Relaxed structures: Mg2RuH4

In Mg2RuH4, one Ru atom in 8 was replaced by Mn or Rh. All runs used one cell of 56 atoms, in which the atoms and the lattice relaxed.

Mg2RuH4 (Cmcm), relaxed in revPBE0:
{"group": "Cmcm", "cell": {"a": 7.003, "b": 8.391, "c": 4.804}, "sites": [["H", "8f", 0, 0.2784, 0.0173], ["H", "8g", 0.2401, 0.1135, 0.25], ["Mg", "8g", 0.2087, 0.1411, 0.75], ["Ru", "4c", 0, 0.1319, 0.25]]}

Mn substituting for Ru in Mg2RuH4 (Cmcm), 1 in 8, spin-polarized, relaxed in r2SCAN:
{"group": "Fmm2", "cell": {"a": 9.552, "b": 13.948, "c": 16.651}, "sites": [["H", "8c", 0, 0.1161, 0.8192], ["H", "8c", 0, 0.1202, 0.3185], ["H", "8c", 0, 0.1292, 0.5697], ["H", "8c", 0, 0.1303, 0.068], ["H", "8d", 0.1126, 0, 0.7385], ["H", "8d", 0.1173, 0, 0.235], ["H", "8d", 0.1324, 0, 0.014], ["H", "8d", 0.1337, 0, 0.5137], ["H", "16e", 0.1175, 0.249, 0.4854], ["H", "16e", 0.1327, 0.2498, 0.265], ["H", "16e", 0.2469, 0.1203, 0.9305], ["H", "16e", 0.2499, 0.1298, 0.6811], ["Mg", "8c", 0, 0.1046, 0.4456], ["Mg", "8c", 0, 0.1066, 0.9439], ["Mg", "8c", 0, 0.1449, 0.6979], ["Mg", "8c", 0, 0.1452, 0.1955], ["Mg", "16e", 0.2478, 0.1052, 0.8041], ["Mg", "16e", 0.2498, 0.1451, 0.0541], ["Mn", "4a", 0, 0, 0.8113], ["Ru", "4a", 0, 0, 0.3084], ["Ru", "8b", 0.25, 0.25, 0.1914], ["Ru", "8c", 0, 0.2493, 0.5589], ["Ru", "8d", 0.248, 0, 0.94]]}

Mn substituting for Ru in Mg2RuH4 (Cmcm), 1 in 8, spin-polarized, relaxed in PBEsol:
{"group": "Fmm2", "cell": {"a": 9.48, "b": 13.822, "c": 16.747}, "sites": [["H", "8c", 0, 0.117, 0.8203], ["H", "8c", 0, 0.1217, 0.3191], ["H", "8c", 0, 0.1278, 0.5702], ["H", "8c", 0, 0.1287, 0.0687], ["H", "8d", 0.1113, 0, 0.7393], ["H", "8d", 0.1181, 0, 0.236], ["H", "8d", 0.1318, 0, 0.013], ["H", "8d", 0.1332, 0, 0.5129], ["H", "16e", 0.1185, 0.2492, 0.4862], ["H", "16e", 0.1319, 0.2497, 0.2641], ["H", "16e", 0.2476, 0.1218, 0.9298], ["H", "16e", 0.2496, 0.1283, 0.1804], ["Mg", "8c", 0, 0.1061, 0.4453], ["Mg", "8c", 0, 0.1082, 0.944], ["Mg", "8c", 0, 0.143, 0.6977], ["Mg", "8c", 0, 0.1439, 0.1955], ["Mg", "16e", 0.2472, 0.1064, 0.8041], ["Mg", "16e", 0.2499, 0.1437, 0.0543], ["Mn", "4a", 0, 0, 0.8128], ["Ru", "4a", 0, 0, 0.3094], ["Ru", "8b", 0.25, 0.25, 0.1905], ["Ru", "8c", 0, 0.2494, 0.5597], ["Ru", "8d", 0.2482, 0, 0.939]]}

Mn substituting for Ru in Mg2RuH4 (Cmcm), 1 in 8, spin-polarized, relaxed in r2SCAN+rVV10:
{"group": "Fmm2", "cell": {"a": 9.523, "b": 13.875, "c": 16.626}, "sites": [["H", "8c", 0, 0.1167, 0.8193], ["H", "8c", 0, 0.1208, 0.3186], ["H", "8c", 0, 0.1285, 0.5698], ["H", "8c", 0, 0.1296, 0.0682], ["H", "8d", 0.1125, 0, 0.7383], ["H", "8d", 0.1178, 0, 0.235], ["H", "8d", 0.1318, 0, 0.0139], ["H", "8d", 0.1334, 0, 0.5138], ["H", "16e", 0.118, 0.249, 0.4854], ["H", "16e", 0.1322, 0.2497, 0.265], ["H", "16e", 0.2471, 0.121, 0.9303], ["H", "16e", 0.2499, 0.1291, 0.681], ["Mg", "8c", 0, 0.1052, 0.4454], ["Mg", "8c", 0, 0.1073, 0.9438], ["Mg", "8c", 0, 0.1442, 0.6977], ["Mg", "8c", 0, 0.1445, 0.1954], ["Mg", "16e", 0.2478, 0.1058, 0.8043], ["Mg", "16e", 0.2498, 0.1444, 0.0543], ["Mn", "4a", 0, 0, 0.8115], ["Ru", "4a", 0, 0, 0.3086], ["Ru", "8b", 0.25, 0.25, 0.1912], ["Ru", "8c", 0, 0.2493, 0.5591], ["Ru", "8d", 0.248, 0, 0.9398]]}

Mn substituting for Ru in Mg2RuH4 (Cmcm), 1 in 8, spin-polarized, relaxed in revPBE0:
{"group": "Fmm2", "cell": {"a": 9.585, "b": 14.009, "c": 16.715}, "sites": [["H", "8c", 0, 0.1166, 0.818], ["H", "8c", 0, 0.1199, 0.318], ["H", "8c", 0, 0.1296, 0.5692], ["H", "8c", 0, 0.1303, 0.0675], ["H", "8d", 0.1132, 0, 0.738], ["H", "8d", 0.1165, 0, 0.235], ["H", "8d", 0.1327, 0, 0.0137], ["H", "8d", 0.1346, 0, 0.514], ["H", "16e", 0.1166, 0.249, 0.4855], ["H", "16e", 0.1336, 0.2495, 0.265], ["H", "16e", 0.2467, 0.1201, 0.9309], ["H", "16e", 0.2491, 0.13, 0.6818], ["Mg", "8c", 0, 0.1039, 0.4457], ["Mg", "8c", 0, 0.1059, 0.9439], ["Mg", "8c", 0, 0.1453, 0.1954], ["Mg", "8c", 0, 0.1458, 0.6975], ["Mg", "16e", 0.2486, 0.1048, 0.8044], ["Mg", "16e", 0.2498, 0.1454, 0.0543], ["Mn", "4a", 0, 0, 0.811], ["Ru", "4a", 0, 0, 0.3085], ["Ru", "8b", 0.25, 0.25, 0.1914], ["Ru", "8c", 0, 0.2495, 0.5591], ["Ru", "8d", 0.2481, 0, 0.94]]}

Mn substituting for Ru in Mg2RuH4 (Cmcm), 1 in 8, spin-polarized, relaxed in HSE06:
{"group": "Fmm2", "cell": {"a": 9.528, "b": 13.914, "c": 16.639}, "sites": [["H", "8c", 0, 0.1169, 0.8182], ["H", "8c", 0, 0.1205, 0.3182], ["H", "8c", 0, 0.1291, 0.5695], ["H", "8c", 0, 0.1298, 0.0677], ["H", "8d", 0.1132, 0, 0.7381], ["H", "8d", 0.1171, 0, 0.235], ["H", "8d", 0.132, 0, 0.0136], ["H", "8d", 0.1341, 0, 0.514], ["H", "16e", 0.1172, 0.249, 0.4855], ["H", "16e", 0.133, 0.2495, 0.265], ["H", "16e", 0.2467, 0.1206, 0.9307], ["H", "16e", 0.2491, 0.1295, 0.6816], ["Mg", "8c", 0, 0.1043, 0.4457], ["Mg", "8c", 0, 0.1064, 0.9438], ["Mg", "8c", 0, 0.1449, 0.1954], ["Mg", "8c", 0, 0.1453, 0.6976], ["Mg", "16e", 0.2485, 0.1052, 0.8044], ["Mg", "16e", 0.2498, 0.145, 0.0543], ["Mn", "4a", 0, 0, 0.8113], ["Ru", "4a", 0, 0, 0.3087], ["Ru", "8b", 0.25, 0.25, 0.1912], ["Ru", "8c", 0, 0.2495, 0.5592], ["Ru", "8d", 0.248, 0, 0.9398]]}

Rh substituting for Ru in Mg2RuH4 (Cmcm), 1 in 8, relaxed in r2SCAN:
{"group": "Fmm2", "cell": {"a": 9.586, "b": 13.888, "c": 16.777}, "sites": [["H", "8c", 0, 0.1188, 0.8202], ["H", "8c", 0, 0.1209, 0.3185], ["H", "8c", 0, 0.1286, 0.5684], ["H", "8c", 0, 0.1294, 0.0689], ["H", "8d", 0.1175, 0, 0.236], ["H", "8d", 0.1183, 0, 0.7379], ["H", "8d", 0.1309, 0, 0.0126], ["H", "8d", 0.1351, 0, 0.5126], ["H", "16e", 0.1177, 0.2497, 0.4861], ["H", "16e", 0.1321, 0.249, 0.7644], ["H", "16e", 0.2484, 0.129, 0.6816], ["H", "16e", 0.2485, 0.1211, 0.9307], ["Mg", "8c", 0, 0.1056, 0.4453], ["Mg", "8c", 0, 0.1066, 0.9468], ["Mg", "8c", 0, 0.144, 0.1944], ["Mg", "8c", 0, 0.1466, 0.6948], ["Mg", "16e", 0.2449, 0.1072, 0.3047], ["Mg", "16e", 0.2497, 0.1449, 0.5547], ["Rh", "4a", 0, 0, 0.8094], ["Ru", "4a", 0, 0, 0.3088], ["Ru", "8b", 0.25, 0.25, 0.1917], ["Ru", "8c", 0, 0.2497, 0.5588], ["Ru", "8d", 0.248, 0, 0.9398]]}

Rh substituting for Ru in Mg2RuH4 (Cmcm), 1 in 8, relaxed in PBEsol:
{"group": "Fmm2", "cell": {"a": 9.514, "b": 13.767, "c": 16.862}, "sites": [["H", "8c", 0, 0.1203, 0.8206], ["H", "8c", 0, 0.1224, 0.319], ["H", "8c", 0, 0.1271, 0.5689], ["H", "8c", 0, 0.128, 0.0695], ["H", "8d", 0.1184, 0, 0.2367], ["H", "8d", 0.119, 0, 0.7387], ["H", "8d", 0.1305, 0, 0.0122], ["H", "8d", 0.134, 0, 0.5116], ["H", "16e", 0.1187, 0.2496, 0.4868], ["H", "16e", 0.131, 0.249, 0.7636], ["H", "16e", 0.2487, 0.1226, 0.9302], ["H", "16e", 0.2488, 0.1275, 0.6811], ["Mg", "8c", 0, 0.107, 0.4449], ["Mg", "8c", 0, 0.1079, 0.9466], ["Mg", "8c", 0, 0.1427, 0.1943], ["Mg", "8c", 0, 0.1451, 0.6945], ["Mg", "16e", 0.245, 0.1086, 0.305], ["Mg", "16e", 0.2499, 0.1435, 0.5549], ["Rh", "4a", 0, 0, 0.8103], ["Ru", "4a", 0, 0, 0.3095], ["Ru", "8b", 0.25, 0.25, 0.191], ["Ru", "8c", 0, 0.2496, 0.5595], ["Ru", "8d", 0.2479, 0, 0.9391]]}

Rh substituting for Ru in Mg2RuH4 (Cmcm), 1 in 8, relaxed in r2SCAN+rVV10:
{"group": "Fmm2", "cell": {"a": 9.554, "b": 13.81, "c": 16.757}, "sites": [["H", "8c", 0, 0.1196, 0.8203], ["H", "8c", 0, 0.1217, 0.3186], ["H", "8c", 0, 0.1278, 0.5685], ["H", "8c", 0, 0.1287, 0.069], ["H", "8d", 0.118, 0, 0.2361], ["H", "8d", 0.1186, 0, 0.7379], ["H", "8d", 0.1305, 0, 0.0126], ["H", "8d", 0.1346, 0, 0.5124], ["H", "16e", 0.1182, 0.2496, 0.4862], ["H", "16e", 0.1315, 0.2489, 0.7643], ["H", "16e", 0.2484, 0.1219, 0.9305], ["H", "16e", 0.2485, 0.1282, 0.6815], ["Mg", "8c", 0, 0.1062, 0.4451], ["Mg", "8c", 0, 0.1072, 0.9466], ["Mg", "8c", 0, 0.1434, 0.1942], ["Mg", "8c", 0, 0.1458, 0.6946], ["Mg", "16e", 0.2449, 0.1078, 0.3049], ["Mg", "16e", 0.2498, 0.1442, 0.5549], ["Rh", "4a", 0, 0, 0.8097], ["Ru", "4a", 0, 0, 0.309], ["Ru", "8b", 0.25, 0.25, 0.1915], ["Ru", "8c", 0, 0.2497, 0.559], ["Ru", "8d", 0.248, 0, 0.9396]]}
